Orthorhombic KVTe3 from first principles

KVTe3 was modelled from CsVSe3 (C2221) by replacing Se by Te, then replacing Cs by K.

Structure relaxed by PBEsol in our DFT code. Relaxed separately: the hybrid HSE06 (our DFT code), the machine-learned potential MACE-MPA-0 and r2SCAN (our DFT code).

Computing times, on virtual CPUs of a shared AMD EPYC server
Method | k-points | One run
PBEsol (our DFT code) | 5×5×5 | 94 s on 1 CPU
r2SCAN (our DFT code) | 5×5×5 | 72 s on 1 CPU
TM (VASP) | 5×5×5 | not given
HSE06 (our DFT code) | 5×5×5 | 91 s on 8 CPUs
MACE-MPA-0 | n/a | under 1 s on 1 CPU
PBEsol+DMFT (w2dynamics) | 6×6×6 | not given
One run is the wall time to compute the 10-atom cell from scratch, at fixed geometry with those k-points, plus any analysis of its bands, orbitals and charges, which differs between methods. DMFT's k-points and times are for primitive cells, which can have fewer atoms, and one run covers its bands and all the iterations of its loop.

A machine-learned potential finds that this structure, once disturbed, distorts and gains at least 9 meV per atom.

The crystal is orthorhombic (C2221). Its primitive cell in POSCAR format:
KVTe3
1.0
3.7168 -6.6133 0
3.7168 6.6133 0
0 0 5.9884
V Te K
2 6 2
Direct
0.557 0.557 0
0.443 0.443 0.5
0.3375 0.6625 0.25
0.6625 0.3375 0.75
0.8349 0.681 0.2925
0.1651 0.319 0.7925
0.681 0.8349 0.7075
0.319 0.1651 0.2075
0.8192 0.1808 0.25
0.1808 0.8192 0.75

Property | PBEsol | HSE06 | MACE-MPA-0 | r2SCAN
Formation energy (eV/atom) | −0.512 | −0.580 | −0.549 | −0.624
Volume per atom (Å³) | 29.44 | 31.60 | 32.57 | 31.63
Bulk modulus (GPa) | 24 | n/a | n/a | 20
Shear modulus (GPa) | 10 | n/a | n/a | 8
Debye temperature from elasticity (K) | 149 | n/a | n/a | 134
Highest TO phonon at Γ (cm⁻¹) | 304 | 314 | 231 | 299

It has no band gap in PBEsol. It has none in HSE06 either. Dynamical mean-field theory (PBEsol+DMFT in w2dynamics; U = 4.9 eV and J = 0.64 eV on V d; a static U of 2 eV on Te p) describes the paramagnet at 600 K. Such results depend on U and J, and some true Mott insulators stay metals. The paramagnet is a Fermi liquid. It has a mass enhancement of 1.3 and no large unscreened d moment.

At 0 K, PBEsol finds no imaginary vibration at the zone centre, though MACE-MPA-0 finds a vibration that is very soft or unstable.